Relaxed structures: CuGaS2

Films of CuGaS2 with (110) faces were cut to different thicknesses. Each has the bulk's composition, and bare surfaces. The in-plane lattice was held at the bulk's, and all atoms relaxed.

The (110) surface of CuGaS2 (I-42d), 3.8 Å film, relaxed in PBE (GPAW):
8
Lattice="6.5673 -0.0012 0 -2.1337 6.2111 0 0 0 14.9123" pbc="T T F"
S 2.397 5.145 6.126
S 0.164 2.323 6.576
Ga 6.136 0.172 7.099
Cu 2.345 3.227 7.26
Cu 3.412 0.121 7.652
Ga 5.069 3.278 7.813
S -0.903 5.429 8.337
S 3.464 2.039 8.786

The (110) surface of CuGaS2 (I-42d), 5.7 Å film, relaxed in PBE (GPAW):
12
Lattice="6.5673 -0.0012 0 -2.1337 6.2111 0 0 0 16.8096" pbc="T T F"
S 2.262 5.379 6.226
S 0.032 2.313 6.47
Ga 6.245 0.11 7.033
Cu 2.039 3.307 7.024
S 3.409 2.129 8.421
Ga -1.025 3.076 8.405
S -0.824 5.4 8.389
Cu 1.624 5.872 8.405
Cu 6.319 0.101 9.786
Ga 2.007 3.374 9.777
S 0.039 2.323 10.34
S 2.298 5.428 10.584

The (110) surface of CuGaS2 (I-42d), 7.6 Å film, relaxed in PBE (GPAW):
16
Lattice="6.5673 -0.0012 0 -2.1337 6.2111 0 0 0 18.7069" pbc="T T F"
S 2.254 5.375 6.171
S 0.031 2.298 6.463
Ga 6.216 0.092 7.017
Cu 2.003 3.319 6.963
Cu 1.41 6.108 8.186
S 3.374 2.248 8.407
Ga -1.005 3.084 8.38
S -0.899 5.421 8.452
S 0.09 2.249 10.3
Ga 2.279 3.083 10.327
S 2.384 5.421 10.255
Cu -1.873 6.108 10.521
Ga 2.933 0.093 11.69
Cu 5.287 3.318 11.744
S 3.314 2.298 12.244
S -1.03 5.376 12.536

The (110) surface of CuGaS2 (I-42d), 9.5 Å film, relaxed in PBE (GPAW):
20
Lattice="6.5673 -0.0012 0 -2.1337 6.2111 0 0 0 20.6043" pbc="T T F"
S 2.233 5.383 6.148
S 0.023 2.321 6.502
Ga 6.183 0.111 7.009
Cu 2.008 3.34 6.98
Cu 1.39 6.098 8.166
S 3.383 2.241 8.399
Ga -1.009 3.109 8.418
S -0.916 5.443 8.414
S 2.28 5.395 10.244
Ga 2.29 3.052 10.302
Cu -2.088 6.179 10.302
S 0.071 2.302 10.36
S 3.413 2.283 12.205
S -1.012 5.309 12.19
Ga 1.165 6.154 12.186
Cu -0.883 2.915 12.439
Ga 6.337 0.326 13.595
Cu 1.927 3.226 13.624
S 2.246 5.434 14.102
S 0.068 2.349 14.456
